SrInCl5F (I4mm)

SrInCl5F was derived from CaInF6 (Fm-3m) by replacing Ca by Sr, then replacing 83.3% of the F by Cl in an ordered pattern.

Structure relaxed by r2SCAN in our DFT code. Relaxed separately: the hybrid HSE06 (our DFT code), PBEsol (our DFT code) and the machine-learned potential SevenNet-l3i5.

Computing times, on virtual CPUs of a shared AMD EPYC server
Method | k-points | One run
r2SCAN (our DFT code) | 7×7×7 | 75 s on 1 CPU
r2SCAN (GPAW) | 7×7×7 | not given
PBEsol (our DFT code) | 7×7×7 | 60 s on 1 CPU
HSE06 (our DFT code) | 6×6×6 | 67 s on 8 CPUs
SevenNet-l3i5 | n/a | under 1 s on 1 CPU
One run is the wall time to compute the 8-atom cell from scratch, at fixed geometry with those k-points, plus any analysis of its bands, orbitals and charges, which differs between methods.

A machine-learned potential finds that this structure, once disturbed, distorts and gains at least 45 meV per atom. HSE06 tends to make a metal's bands too wide and its moments too large, so a GGA is often nearer to measurement. The density of states is a broadened average over interpolated bands, and can be 20% or more from the value at the Fermi level itself.

The crystal is tetragonal, I4mm (No. 107), with a = 7.543 Å, c = 9.853 Å. Its sites are Cl 2a (0, 0, 0.256), 8c (0.265, 0.265, 0.016); F 2a (0, 0, 0.720); Sr 2a (0, 0, 0.951); In 2a (0, 0, 0.510).

At 0 K, r2SCAN finds it unstable, with imaginary vibration at the zone centre (down to 25i cm⁻¹).

Property | r2SCAN | HSE06 | PBEsol | SevenNet-l3i5
Formation energy (eV/atom) | −1.783 | −1.579 | −1.576 | −1.641
Volume per atom (Å³) | 35.04 | 35.17 | 34.20 | 37.60
Bulk modulus (GPa) | n/a | n/a | n/a | 18
Density of states within 0.4 eV of E_F (states/eV per atom) | 1.21 | 1.03 | 1.18 | n/a

It has no band gap in r2SCAN, and the states at the Fermi level are mainly Cl p. It has none in HSE06 either.